Relaxed structures: Ti5Rh3

In Ti5Rh3, one Ti atom in 20 (site 1 of 3) was replaced by Hf or Ta. All runs used one cell of 32 atoms, in which the atoms and the lattice relaxed.

Ti5Rh3 (P4/mmm), relaxed in r2SCAN:
{"group": "P4/mmm", "cell": {"a": 3.071, "c": 12.822}, "sites": [["Rh", "1b", 0, 0, 0.5], ["Rh", "2h", 0.5, 0.5, 0.1176], ["Ti", "1a", 0, 0, 0], ["Ti", "2g", 0, 0, 0.2438], ["Ti", "2h", 0.5, 0.5, 0.3769]]}

Ti5Rh3 (P4/mmm), relaxed in PBEsol:
{"group": "P4/mmm", "cell": {"a": 3.054, "c": 12.674}, "sites": [["Rh", "1b", 0, 0, 0.5], ["Rh", "2h", 0.5, 0.5, 0.1191], ["Ti", "1a", 0, 0, 0], ["Ti", "2g", 0, 0, 0.2443], ["Ti", "2h", 0.5, 0.5, 0.3768]]}

Ti5Rh3 (P4/mmm), relaxed in HSE06:
{"group": "P4/mmm", "cell": {"a": 3.041, "c": 12.961}, "sites": [["Rh", "1b", 0, 0, 0.5], ["Rh", "2h", 0.5, 0.5, 0.1154], ["Ti", "1a", 0, 0, 0], ["Ti", "2g", 0, 0, 0.2449], ["Ti", "2h", 0.5, 0.5, 0.3768]]}

Hf substituting for Ti (site 1 of 3) in Ti5Rh3 (P4/mmm), 1 in 20, relaxed in r2SCAN:
{"group": "I4/mmm", "cell": {"a": 6.173, "c": 25.681}, "sites": [["Hf", "2a", 0, 0, 0], ["Rh", "4d", 0, 0.5, 0.25], ["Rh", "4e", 0, 0, 0.25], ["Rh", "16m", 0.2459, 0.2459, 0.44], ["Ti", "2b", 0, 0, 0.5], ["Ti", "4c", 0, 0.5, 0], ["Ti", "4e", 0, 0, 0.1228], ["Ti", "4e", 0, 0, 0.3772], ["Ti", "8g", 0, 0.5, 0.1226], ["Ti", "16m", 0.2499, 0.2499, 0.1888]]}

Hf substituting for Ti (site 1 of 3) in Ti5Rh3 (P4/mmm), 1 in 20, relaxed in PBEsol:
{"group": "I4/mmm", "cell": {"a": 6.137, "c": 25.4}, "sites": [["Hf", "2a", 0, 0, 0], ["Rh", "4d", 0, 0.5, 0.25], ["Rh", "4e", 0, 0, 0.25], ["Rh", "16m", 0.2457, 0.2457, 0.4391], ["Ti", "2b", 0, 0, 0.5], ["Ti", "4c", 0, 0.5, 0], ["Ti", "4e", 0, 0, 0.123], ["Ti", "4e", 0, 0, 0.3769], ["Ti", "8g", 0, 0.5, 0.1228], ["Ti", "16m", 0.2499, 0.2499, 0.1888]]}

Hf substituting for Ti (site 1 of 3) in Ti5Rh3 (P4/mmm), 1 in 20, relaxed in HSE06:
{"group": "I4/mmm", "cell": {"a": 6.118, "c": 25.93}, "sites": [["Hf", "2a", 0, 0, 0], ["Rh", "4d", 0, 0.5, 0.25], ["Rh", "4e", 0, 0, 0.25], ["Rh", "16m", 0.2456, 0.2456, 0.4411], ["Ti", "2b", 0, 0, 0.5], ["Ti", "4c", 0, 0.5, 0], ["Ti", "4e", 0, 0, 0.1233], ["Ti", "4e", 0, 0, 0.3768], ["Ti", "8g", 0, 0.5, 0.1231], ["Ti", "16m", 0.25, 0.25, 0.1887]]}

Ta substituting for Ti (site 1 of 3) in Ti5Rh3 (P4/mmm), 1 in 20, relaxed in r2SCAN:
{"group": "I4/mmm", "cell": {"a": 6.156, "c": 25.696}, "sites": [["Rh", "4d", 0, 0.5, 0.25], ["Rh", "4e", 0, 0, 0.25], ["Rh", "16m", 0.2478, 0.2478, 0.4406], ["Ta", "2a", 0, 0, 0], ["Ti", "2b", 0, 0, 0.5], ["Ti", "4c", 0, 0.5, 0], ["Ti", "4e", 0, 0, 0.1224], ["Ti", "4e", 0, 0, 0.3772], ["Ti", "8g", 0, 0.5, 0.1223], ["Ti", "16m", 0.2498, 0.2498, 0.1887]]}

Ta substituting for Ti (site 1 of 3) in Ti5Rh3 (P4/mmm), 1 in 20, relaxed in PBEsol:
{"group": "I4/mmm", "cell": {"a": 6.121, "c": 25.413}, "sites": [["Rh", "4d", 0, 0.5, 0.25], ["Rh", "4e", 0, 0, 0.25], ["Rh", "16m", 0.2472, 0.2472, 0.4396], ["Ta", "2a", 0, 0, 0], ["Ti", "2b", 0, 0, 0.5], ["Ti", "4c", 0, 0.5, 0], ["Ti", "4e", 0, 0, 0.1225], ["Ti", "4e", 0, 0, 0.3767], ["Ti", "8g", 0, 0.5, 0.1225], ["Ti", "16m", 0.2497, 0.2497, 0.1887]]}

Ta substituting for Ti (site 1 of 3) in Ti5Rh3 (P4/mmm), 1 in 20, relaxed in HSE06:
{"group": "I4/mmm", "cell": {"a": 6.114, "c": 25.867}, "sites": [["Rh", "4d", 0, 0.5, 0.25], ["Rh", "4e", 0, 0, 0.25], ["Rh", "16m", 0.2482, 0.2482, 0.442], ["Ta", "2a", 0, 0, 0], ["Ti", "2b", 0, 0, 0.5], ["Ti", "4c", 0, 0.5, 0], ["Ti", "4e", 0, 0, 0.1229], ["Ti", "4e", 0, 0, 0.3771], ["Ti", "8g", 0, 0.5, 0.1226], ["Ti", "16m", 0.2499, 0.2499, 0.1885]]}
